Relaxed structures: TaIr3

In TaIr3, a fraction x of the Ta atoms was replaced by Nb. Every composition used one cell of 8 atoms with 2 of these sites, and the atoms and the lattice relaxed.

TaNbIr6 (Fm-3m), relaxed in LDA (ABINIT):
{"group": "Fm-3m", "cell": {"a": 7.716}, "sites": [["Ir", "24d", 0, 0.25, 0.25], ["Nb", "4a", 0, 0, 0], ["Ta", "4b", 0, 0, 0.5]]}

TaNbIr6 (Fm-3m), relaxed in SCAN (VASP):
{"group": "Fm-3m", "cell": {"a": 7.715}, "sites": [["Ir", "24d", 0, 0.25, 0.25], ["Nb", "4a", 0, 0, 0], ["Ta", "4b", 0, 0, 0.5]]}
